Ti2ZrMoSe3S5 (Cm)

Ti2ZrMoSe3S5 was built from Ti2ZrMoSe8 (C2/m; itself made from ZrTiSe4 by substitution) by replacing 62.5% of the Se by S in an ordered pattern.

The geometry is from r2SCAN+rVV10 (our DFT code, 500 eV cutoff) under symmetry constraints. Single-point runs followed with the hybrid HSE06 (our DFT code). Values from rVV10 (our DFT code) follow a separate relaxation.

Computing times, on virtual CPUs of a shared AMD EPYC server
Method | k-points | One run
r2SCAN+rVV10 (our DFT code) | 5×5×5 | 4.1 min on 2 CPUs
r2SCAN+rVV10 (VASP) | 5×5×5 | not given
rVV10 (our DFT code) | 5×5×5 | 3.1 min on 1 CPU
r2SCAN (our DFT code) | 5×5×5 | 2.4 min on 2 CPUs
MS1 (VASP) | 5×5×5 | not given
HSE06 (our DFT code) | 5×5×5 | 2.7 min on 12 CPUs
PBEsol+DMFT (w2dynamics) | 6×6×6 | not given
One run is the wall time to compute the 12-atom cell from scratch, at fixed geometry with those k-points, plus any analysis of its bands, orbitals and charges, which differs between methods. DMFT's k-points and times are for primitive cells, which can have fewer atoms, and one run covers its bands and all the iterations of its loop.

r2SCAN+rVV10 tends to overstate a metal's moments. The formation energy's elemental references include the S8 molecule. HSE06 tends to make a metal's bands too wide and its moments too large, so a GGA is often nearer to measurement. The density of states is a broadened average over interpolated bands, and can be 20% or more from the value at the Fermi level itself. Bulk Ti2ZrMoSe3S5 was computed with parallel spins. At its relaxed geometry under rVV10, the lower of two antiparallel starts ends about 20 meV per magnetic atom higher, and no other order was tried. That test may not hold for r2SCAN+rVV10, which finds much larger moments.

data_Ti2ZrMoSe3S5
_symmetry_space_group_name_H-M 'Cm'
_symmetry_Int_Tables_number 8
_cell_length_a 11.918
_cell_length_b 7.006
_cell_length_c 6.074
_cell_angle_alpha 90
_cell_angle_beta 90.94
_cell_angle_gamma 90
loop_
_atom_site_label
_atom_site_fract_x
_atom_site_fract_y
_atom_site_fract_z
Ti1 0.0018 0.2532 0.0022
S1 0.1203 0.2591 0.6791
Se1 0.3688 0 0.8342
S2 0.1198 0 0.1544
S3 0.3808 0.2403 0.3229
Se2 0.8677 0 0.8396
Se3 0.634 0 0.1686
Zr1 0.0032 0 0.4967
Mo1 0.5006 0 0.4983

Property | r2SCAN+rVV10 | HSE06 | rVV10
Formation energy (eV/atom) | −1.315 | n/a | −1.147
Spin moment per atom (μB) | 0.17 | 0.17 | 0.15
Volume per atom (Å³) | 21.13 | n/a | 21.40
Density of states within 0.4 eV of E_F (states/eV per atom) | 0.30 | 0.17 | 0.44

It has no band gap in r2SCAN+rVV10, and the states at the Fermi level are mainly Mo d and S p. It has none in HSE06 either. Dynamical mean-field theory (PBEsol+DMFT in w2dynamics; U = 3.2 eV and J = 0.53 eV on Mo d; U = 3.7 eV and J = 0.57 eV on Ti d; a static U of 3 eV on S p and 3 eV on Se p) describes the paramagnet at 600 K. Such results depend on U and J, and some true Mott insulators stay metals. The paramagnet is a bad metal, in which d electrons of Mo scatter too strongly to form quasiparticles, so it has no mass enhancement. It has unscreened d moments of up to 1.2 μB.